Crystal record: MgCuSTe (P4/mmm)

This crystal was built from MgCdSTe (P4/mmm; itself made from MgCdS2 by substitution) by replacing Cd by Cu.

How was it computed?
The geometry is from PBE (GPAW, 550 eV cutoff) under symmetry constraints. Values from the machine-learned potential PET-OMat-S follow a separate relaxation.

Computing times, on virtual CPUs of a shared server
Method | k-points | One run
PBE (GPAW) | 10×10×7 | 78 s on 2 CPUs
PET-OMat-S | n/a | under 1 s on 1 CPU
One run is the wall time to compute the 4-atom cell from scratch, at fixed geometry with those k-points, plus any analysis of its bands, orbitals and charges, which differs between methods.

A machine-learned potential finds that this structure, once disturbed, distorts and gains at least 106 meV per atom. The density of states is a broadened average over interpolated bands, and can be 20% or more from the value at the Fermi level itself. The formation energy's elemental references include the S8 molecule. The Fermi velocity is from interpolated bands, which at times puts it 10 to 20% too low.

Where are the atoms?
The crystal is tetragonal (P4/mmm). Its primitive cell in JSON:
{"lattice_angstrom": [[4.0009, 0.0, 0.0], [0.0, 4.0009, 0.0], [0.0, 0.0, 5.1904]], "species": ["Mg", "S", "Cu", "Te"], "fractional": [[0.5, 0.5, 0.5], [0.5, 0.5, 0.0], [0.0, 0.0, 0.0], [0.0, 0.0, 0.5]]}

What is known of its stability?
At 0 K, PET-OMat-S finds it unstable, with imaginary vibration at the zone centre (down to 118i cm⁻¹).

What does the calculation predict?
Property | PBE | PET-OMat-S
Formation energy (eV/atom) | −0.342 | −0.329
Volume per atom (Å³) | 20.77 | 20.65
Bulk modulus (GPa) | n/a | 61
Density of states at E_F (states/eV per atom) | 0.55 | n/a
Mean Fermi velocity (10⁵ m/s) | 4.1 | n/a

It has no band gap in PBE, and the states at the Fermi level are mainly Cu d, S p and Te p.